TiVWN3 (Amm2)

The starting structure is that of WN (P-6m2), with 1/3 of the W replaced by Ti and 1/3 of the W replaced by V in one ordered arrangement.

The geometry is from PBE (Quantum ESPRESSO, 50 Ry cutoff) under symmetry constraints. Values from the machine-learned potential PET-MAD-S 1.6 follow a separate relaxation.

Computing times, on virtual CPUs of a shared server
Method | k-points | One run
PBE (Quantum ESPRESSO) | 12×13×12 | 3.2 min on 8 CPUs
PET-MAD-S 1.6 | n/a | under 1 s on 1 CPU
One run is the wall time to compute the 6-atom cell from scratch, at fixed geometry with those k-points, plus any analysis of its bands, orbitals and charges, which differs between methods.

The density of states is a broadened average over interpolated bands, and can be 20% or more from the value at the Fermi level itself.

Orthorhombic, Amm2 (No. 38), with a = 2.753 Å, b = 2.840 Å, c = 14.673 Å
N 2a (0, 0, 0.8910), 2a (0, 0, 0.2236), 2a (0, 0, 0.5537)
Ti 2b (1/2, 0, 0.6642)
V 2b (1/2, 0, 0.0008)
W 2b (1/2, 0, 0.3333)

Formation energy (eV/atom): PBE gives −1.030, PET-MAD-S 1.6 gives −1.216
Volume per atom (Å³): PBE gives 9.56, PET-MAD-S 1.6 gives 9.44
Bulk modulus (GPa): PET-MAD-S 1.6 gives 306
Density of states at E_F (states/eV per atom): PBE gives 0.16

It has no band gap in PBE, and the states at the Fermi level are mainly V d and Ti d.

At 0 K, PET-MAD-S 1.6 finds no imaginary vibration in a supercell of 48 atoms.